Relaxed structures: CdZn3S2Se2

Hydrostatic pressure was applied to CdZn3S2Se2. The atoms and the lattice relaxed at each pressure.

CdZn3S2Se2 (P3m1), at 2 GPa, relaxed in PBE:
{"group": "P3m1", "cell": {"a": 3.968, "c": 13.196}, "sites": [["Cd", "1a", 0, 0, 0.0153], ["S", "1a", 0, 0, 0.2062], ["S", "1b", "1/3", "2/3", 0.4375], ["Se", "1a", 0, 0, 0.676], ["Se", "1c", "2/3", "1/3", 0.9251], ["Zn", "1a", 0, 0, 0.49], ["Zn", "1b", "1/3", "2/3", 0.2599], ["Zn", "1c", "2/3", "1/3", 0.74]]}

CdZn3S2Se2 (P3m1), at 4 GPa, relaxed in PBE:
{"group": "P3m1", "cell": {"a": 3.926, "c": 13.095}, "sites": [["Cd", "1a", 0, 0, 0.0161], ["S", "1a", 0, 0, 0.2066], ["S", "1b", "1/3", "2/3", 0.4375], ["Se", "1a", 0, 0, 0.6756], ["Se", "1c", "2/3", "1/3", 0.9245], ["Zn", "1a", 0, 0, 0.4898], ["Zn", "1b", "1/3", "2/3", 0.2599], ["Zn", "1c", "2/3", "1/3", 0.7399]]}

CdZn3S2Se2 (P3m1), at 6 GPa, relaxed in PBE:
{"group": "P3m1", "cell": {"a": 3.889, "c": 13.006}, "sites": [["Cd", "1a", 0, 0, 0.0168], ["S", "1a", 0, 0, 0.2069], ["S", "1b", "1/3", "2/3", 0.4375], ["Se", "1a", 0, 0, 0.6752], ["Se", "1c", "2/3", "1/3", 0.9241], ["Zn", "1a", 0, 0, 0.4897], ["Zn", "1b", "1/3", "2/3", 0.26], ["Zn", "1c", "2/3", "1/3", 0.7398]]}

CdZn3S2Se2 (P3m1), at 8 GPa, relaxed in PBE:
{"group": "P3m1", "cell": {"a": 3.856, "c": 12.929}, "sites": [["Cd", "1a", 0, 0, 0.0175], ["S", "1a", 0, 0, 0.2071], ["S", "1b", "1/3", "2/3", 0.4375], ["Se", "1a", 0, 0, 0.6748], ["Se", "1c", "2/3", "1/3", 0.9236], ["Zn", "1a", 0, 0, 0.4895], ["Zn", "1b", "1/3", "2/3", 0.2601], ["Zn", "1c", "2/3", "1/3", 0.7398]]}
